Relaxed structures: Sc2Ge2O7

In Sc2Ge2O7, a fraction x of the Ge atoms was replaced by Sn. Every composition used one cell of 11 atoms with 2 of these sites, and the atoms and the lattice relaxed.

Sc2SnGeO7 (Cm), relaxed in HSE06:
{"group": "Cm", "cell": {"a": 6.542, "b": 8.866, "c": 5.181, "beta": 102.18}, "sites": [["Ge", "2a", 0.2723, 0.5, 0.5993], ["O", "2a", 0.0655, 0.5, 0.3098], ["O", "2a", 0.4077, 0, 0.7786], ["O", "2a", 0.4767, 0.5, 0.442], ["O", "4b", 0.2411, 0.1837, 0.1912], ["O", "4b", 0.2704, 0.3367, 0.7897], ["Sc", "4b", 0.4957, 0.1929, 0.0014], ["Sn", "2a", 0.2634, 0, 0.4057]]}

Sc2Sn2O7 (C2/m), relaxed in HSE06:
{"group": "C2/m", "cell": {"a": 6.516, "b": 9.205, "c": 5.373, "beta": 101.43}, "sites": [["O", "2c", 0, 0, 0.5], ["O", "4i", 0.0569, 0.5, 0.2644], ["O", "8j", 0.2315, 0.18, 0.1896], ["Sc", "4g", 0, 0.3086, 0], ["Sn", "4i", 0.2434, 0.5, 0.6133]]}

Sc2Sn2O7 (C2/m), relaxed in r2SCAN:
{"group": "C2/m", "cell": {"a": 6.537, "b": 9.187, "c": 5.374, "beta": 101.37}, "sites": [["O", "2c", 0, 0, 0.5], ["O", "4i", 0.0561, 0.5, 0.2628], ["O", "8j", 0.2323, 0.1816, 0.192], ["Sc", "4g", 0, 0.3084, 0], ["Sn", "4i", 0.2428, 0.5, 0.6119]]}
